Relaxed structures: PtCu3

Shear strain was applied to PtCu3 between [100] and [010]. The strain is the decrease of the right angle between them, in hundredths of a radian. Indices refer to the conventional cell of the ordered crystal (C2/m). On the cubic axes of the simpler crystal in which Cu and Pt aren't told apart, [010] is of the type <110> and [100] is of the type <332>. Only the atoms relaxed in the strained cells.

PtCu3 (C2/m), +2.25% shear strain between [100] and [010], relaxed in PBEsol (VASP):
{"group": "P-1", "cell": {"a": 2.719, "b": 4.377, "c": 4.464, "alpha": 102.26, "beta": 106.44, "gamma": 90.29}, "sites": [["Cu", "1e", 0.5, 0.5, 0], ["Cu", "2i", 0.2487, 0.7425, 0.4934], ["Pt", "1a", 0, 0, 0]]}

PtCu3 (C2/m), +4.5% shear strain between [100] and [010], relaxed in PBEsol (VASP):
{"group": "P-1", "cell": {"a": 2.72, "b": 4.377, "c": 4.435, "alpha": 102.26, "beta": 105.26, "gamma": 90.58}, "sites": [["Cu", "1e", 0.5, 0.5, 0], ["Cu", "2i", 0.2509, 0.7425, 0.4933], ["Pt", "1a", 0, 0, 0]]}

PtCu3 (C2/m), +6.75% shear strain between [100] and [010], relaxed in PBEsol (VASP):
{"group": "P-1", "cell": {"a": 2.721, "b": 4.377, "c": 4.407, "alpha": 102.25, "beta": 104.07, "gamma": 90.86}, "sites": [["Cu", "1e", 0.5, 0.5, 0], ["Cu", "2i", 0.2526, 0.7424, 0.4932], ["Pt", "1a", 0, 0, 0]]}
